Computed properties of SnGe12Pb3 (Pm)

SnGe12Pb3 was built from SnGe12Si3 (Pm; itself made from Ge by substitution) by replacing Si by Pb.

Method
Structure relaxed by r2SCAN in the program VASP. Relaxed separately: the machine-learned potential PET-OMat-S.

Computing times, on virtual CPUs of a shared Intel Xeon server
Method | k-points | One run
r2SCAN (VASP) | 5×8×3 | not given
r2SCAN (GPAW) | 5×8×3 | 10 min on 8 CPUs
SCAN (VASP) | 5×8×3 | not given
PET-OMat-S | n/a | under 1 s on 1 CPU
One run is the wall time to compute the 16-atom cell from scratch, at fixed geometry with those k-points, plus any analysis of its bands, orbitals and charges, which differs between methods.

The density of states is a broadened average over interpolated bands, and can be 20% or more from the value at the Fermi level itself.

Structure
The crystal is monoclinic, Pm (No. 6), with a = 7.372 Å, b = 4.207 Å, c = 14.012 Å, β = 99.9°. Its sites are Pb 1a (0.556, 0, 0.6841), 1b (0.814, 1/2, 0.9444), 1a (0.749, 0, 0.2438); Ge 1a (0.026, 0, 0.0112), 1a (0.086, 0, 0.1886), 1b (0.253, 1/2, 0.2485), 1b (0.320, 1/2, 0.4284), 1b (0.070, 1/2, 0.6970), 1a (0.493, 0, 0.4865), 1a (0.237, 0, 0.7593), 1a (0.307, 0, 0.9391), 1b (0.769, 1/2, 0.7490), 1b (0.476, 1/2, 0.9992), 1b (0.536, 1/2, 0.1775), 1a (0.802, 0, 0.4406); Sn 1b (0.006, 1/2, 0.5029).

Stability
At 0 K, PET-OMat-S finds no imaginary vibration in a supercell of 32 atoms. In r2SCAN it is unstable against its elements.

Properties
Property | Method and value
Formation energy (eV/atom) | r2SCAN gives 0.123, PET-OMat-S gives 0.127
Volume per atom (Å³) | r2SCAN gives 26.75, PET-OMat-S gives 28.09
Bulk modulus (GPa) | PET-OMat-S gives 47
Density of states within 0.4 eV of E_F (states/eV per atom) | r2SCAN gives 0.09

It has no band gap in r2SCAN.